Relaxed structures: ZrTiGe2

A uniaxial stress strained ZrTiGe2 along [100]. Positive strain is tensile. Indices refer to the conventional cell of the ordered crystal (Amm2). The atoms and the rest of the lattice relaxed, so that the only stress is the imposed one.

ZrTiGe2 (Amm2), -1.5% uniaxial strain along [100], relaxed in PBE (GPAW):
{"group": "Amm2", "cell": {"a": 7.438, "b": 3.885, "c": 4.926}, "sites": [["Ge", "4c", 0.2366, 0, 0.551], ["Ti", "2a", 0, 0, 0.0819], ["Zr", "2b", 0.5, 0, 0.0191]]}

ZrTiGe2 (Amm2), -0.75% uniaxial strain along [100], relaxed in PBE (GPAW):
{"group": "Amm2", "cell": {"a": 7.495, "b": 3.873, "c": 4.908}, "sites": [["Ge", "4c", 0.2367, 0, 0.551], ["Ti", "2a", 0, 0, 0.0803], ["Zr", "2b", 0.5, 0, 0.0208]]}

ZrTiGe2 (Amm2), +0.75% uniaxial strain along [100], relaxed in PBE (GPAW):
{"group": "Amm2", "cell": {"a": 7.608, "b": 3.849, "c": 4.873}, "sites": [["Ge", "4c", 0.2367, 0, 0.5508], ["Ti", "2a", 0, 0, 0.077], ["Zr", "2b", 0.5, 0, 0.0244]]}

ZrTiGe2 (Amm2), +1.5% uniaxial strain along [100], relaxed in PBE (GPAW):
{"group": "Amm2", "cell": {"a": 7.664, "b": 3.838, "c": 4.856}, "sites": [["Ge", "4c", 0.2367, 0, 0.5507], ["Ti", "2a", 0, 0, 0.0745], ["Zr", "2b", 0.5, 0, 0.0272]]}

ZrTiGe2 (Amm2), +1.5% uniaxial strain along [100], other dimensions held, relaxed in PBE (GPAW):
{"group": "Amm2", "cell": {"a": 7.664, "b": 3.861, "c": 4.89}, "sites": [["Ge", "4c", 0.2368, 0, 0.5508], ["Ti", "2a", 0, 0, 0.0748], ["Zr", "2b", 0.5, 0, 0.0265]]}
